Relaxed structures: Co

The crystal structure of Co was changed from hcp to Fd-3m or bcc. The composition was held, and the atoms and the lattice relaxed within each structure's symmetry.

Co (P63/mmc), spin-polarized, relaxed in LDA (CP2K):
{"group": "P6_3/mmc", "cell": {"a": 2.435, "c": 3.938}, "sites": [["Co", "2c", "1/3", "2/3", 0.25]]}

Co (Fd-3m), spin-polarized, relaxed in PBEsol (Quantum ESPRESSO):
{"group": "Fd-3m", "origin": 2, "cell": {"a": 6.412}, "sites": [["Co", "8a", 0.125, 0.125, 0.125], ["Co", "16d", 0, 0, 0.5]]}

Co (Im-3m), spin-polarized, unstable to distortion according to a learned potential, relaxed in AM05 (VASP):
{"group": "Im-3m", "cell": {"a": 2.76}, "sites": [["Co", "2a", 0, 0, 0]]}
